MgNi2In (P63/mmc)

The starting structure is a calculated one from the Open Quantum Materials Database.

Method
We optimised the atoms and lattice with plane-wave r2SCAN in our DFT code, keeping the symmetry. For comparison we relaxed it with PBEsol (our DFT code).

Computing times, on virtual CPUs of a shared AMD EPYC server
Method | k-points | One run
r2SCAN (our DFT code) | 10×10×5 | 45 s on 1 CPU
PBEsol (our DFT code) | 10×10×5 | 34 s on 1 CPU
r2SCAN+rVV10 (our DFT code) | 10×10×5 | 71 s on 1 CPU
OFR2 (VASP) | 10×10×5 | not given
HSE06 (our DFT code) | 8×8×4 | 32 s on 6 CPUs
HSE12 (our DFT code) | 8×8×4 | 29 s on 6 CPUs
PBEsol+DMFT (w2dynamics) | 12×12×6 | not given
One run is the wall time to compute the 8-atom cell from scratch, at fixed geometry with those k-points, plus any analysis of its bands, orbitals and charges, which differs between methods. DMFT's k-points and times are for primitive cells, which can have fewer atoms, and one run covers its bands and all the iterations of its loop.

The properties listed below are for a state with no moment on Ni. The resistivity is only the part that phonons cause in a perfect, ordered crystal, by the Boltzmann equation with harmonic phonons and no thermal expansion. In tests, half of 74 compounds measured 1.1 to 2 times r2SCAN's value, or 1.2 to 2.1 times PBEsol's, in part from their defects. A quarter measured more, carbides often several times as much, and a few about a third less than was computed. The mean over directions is the inverse of the mean conductivity, and is near a polycrystal's value.

Properties
Property | r2SCAN | PBEsol
Formation energy (eV/atom) | −0.151 | −0.170
Volume per atom (Å³) | 15.01 | 14.85
Resistivity from phonons at 300 K (mean over directions), in μΩ cm | 11.7 | 11.0
Bulk modulus (GPa) | n/a | 115

It has no band gap in r2SCAN, and the states at the Fermi level are mainly Ni d. It has none in HSE06 or HSE12 either. Dynamical mean-field theory (PBEsol+DMFT in w2dynamics; U = 8.5 eV and J = 0.93 eV on Ni d) describes the paramagnet at 600 K. Such results depend on U and J. The paramagnet is a Fermi liquid. It has a mass enhancement of 1.3 and no large unscreened d moment.

Stability
At 0 K, r2SCAN finds no imaginary vibration in a supercell of 256 atoms.

Structure
data_MgNi2In
_symmetry_space_group_name_H-M 'P63/mmc'
_symmetry_Int_Tables_number 194
_cell_length_a 4.276
_cell_length_b 4.276
_cell_length_c 7.583
_cell_angle_alpha 90
_cell_angle_beta 90
_cell_angle_gamma 120
loop_
_atom_site_label
_atom_site_fract_x
_atom_site_fract_y
_atom_site_fract_z
Mg1 0 0 0
Ni1 0.6667 0.3333 0.0917
In1 0.3333 0.6667 0.25